MgAu2ZnIn (P3m1)

This crystal was derived from MgAu2ZnAl (P3m1) by replacing Al by In.

Method
r2SCAN: meta-GGA DFT, gave the structure
PBEsol: plane-wave DFT, relaxed for itself
PET-MAD-S 1.6: machine-learned potential, relaxed for itself

Computing times, on virtual CPUs of a shared Intel Xeon server
Method | k-points | One run
r2SCAN | 9×9×7 | 2.6 min on 1 CPU
PBEsol | 9×9×7 | 90 s on 1 CPU
r2SCAN+SOC | 9×9×7 | 2.8 min on 2 CPUs
PET-MAD-S 1.6 | n/a | under 1 s on 1 CPU
One run is the wall time to compute the 5-atom cell from scratch, at fixed geometry with those k-points, plus any analysis of its bands, orbitals and charges, which differs between methods.

The density of states is a broadened average over interpolated bands, and can be 20% or more from the value at the Fermi level itself.

Properties
Formation energy (eV/atom): r2SCAN gives −0.376, PBEsol gives −0.341, PET-MAD-S 1.6 gives −0.366
Volume per atom (Å³): r2SCAN gives 19.47, PBEsol gives 19.19, PET-MAD-S 1.6 gives 19.56
Bulk modulus (GPa): PBEsol gives 92, PET-MAD-S 1.6 gives 83
Density of states at E_F (states/eV per atom): r2SCAN gives 0.24, PBEsol gives 0.26
Highest phonon at Γ (cm⁻¹): r2SCAN gives 266, PBEsol gives 274, PET-MAD-S 1.6 gives 264

It has no band gap in r2SCAN.

Stability
At 0 K, r2SCAN finds no imaginary vibration at the zone centre.

Structure
data_MgAu2ZnIn
_symmetry_space_group_name_H-M 'P3m1'
_symmetry_Int_Tables_number 156
_cell_length_a 4.547
_cell_length_b 4.547
_cell_length_c 5.437
_cell_angle_alpha 90
_cell_angle_beta 90
_cell_angle_gamma 120
loop_
_atom_site_label
_atom_site_fract_x
_atom_site_fract_y
_atom_site_fract_z
Mg1 0 0 0.9842
In1 0.6667 0.3333 0.3694
Zn1 0.3333 0.6667 0.6648
Au1 0.3333 0.6667 0.1691
Au2 0.6667 0.3333 0.8561